Relaxed structures: Co3Pd2

Films of Co3Pd2 with (110) faces were cut to different thicknesses. Each has the bulk's composition, and bare surfaces. Indices refer to the conventional cell of the ordered crystal (I4/mmm). On the cubic axes of the simpler crystal in which Co and Pd aren't told apart, (110) is of the type {100}. The in-plane lattice was held at the bulk's, and all atoms relaxed.

Co3Pd2 (I4/mmm), spin-polarized, relaxed in PBEsol (VASP):
{"group": "I4/mmm", "cell": {"a": 2.613, "c": 17.89}, "sites": [["Co", "2a", 0, 0, 0], ["Co", "4e", 0, 0, 0.2078], ["Pd", "4e", 0, 0, 0.3974]]}

The (110) surface of Co3Pd2 (I4/mmm), 3.7 Å film, spin-polarized, relaxed in PBEsol (VASP):
10
Lattice="3.6946 0 0 -1.8473 8.9448 0 0 0 14.8481" pbc="T T F"
Pd 0 1.868 6.426
Pd 1.847 7.077 6.426
Co 1.847 3.658 6.656
Co 0 5.286 6.656
Co 1.847 0 6.751
Co 0 0 8.097
Co 0 3.658 8.192
Co 1.847 5.286 8.192
Pd 1.847 1.868 8.422
Pd 0 7.077 8.422

The (110) surface of Co3Pd2 (I4/mmm), 5.5 Å film, spin-polarized, relaxed in PBEsol (VASP):
15
Lattice="3.6946 0 0 -1.8473 8.9448 0 0 0 16.6962" pbc="T T F"
Pd 0 1.846 6.429
Pd 1.847 7.098 6.429
Co 1.847 3.775 6.618
Co 0 5.17 6.618
Co 1.847 0 6.686
Co 0 0 8.348
Pd 1.847 1.87 8.348
Co 0 3.668 8.348
Co 1.847 5.277 8.348
Pd 0 7.075 8.348
Co 1.847 0 10.01
Co 1.847 3.775 10.078
Co 0 5.17 10.078
Pd 0 1.846 10.267
Pd 1.847 7.098 10.267

The (110) surface of Co3Pd2 (I4/mmm), 7.4 Å film, spin-polarized, relaxed in PBEsol (VASP):
20
Lattice="3.6946 0 0 -1.8473 8.9448 0 0 0 18.5443" pbc="T T F"
Pd 0 1.933 6.406
Pd 1.847 7.011 6.406
Co 1.847 0 6.583
Co 1.847 3.772 6.704
Co 0 5.173 6.704
Co 0 0 8.112
Pd 1.847 1.783 8.323
Pd 0 7.162 8.323
Co 0 3.656 8.413
Co 1.847 5.288 8.413
Co 1.847 3.656 10.132
Co 0 5.288 10.132
Pd 0 1.783 10.221
Pd 1.847 7.162 10.221
Co 1.847 0 10.432
Co 0 3.772 11.84
Co 1.847 5.173 11.84
Co 0 0 11.961
Pd 1.847 1.933 12.138
Pd 0 7.011 12.138
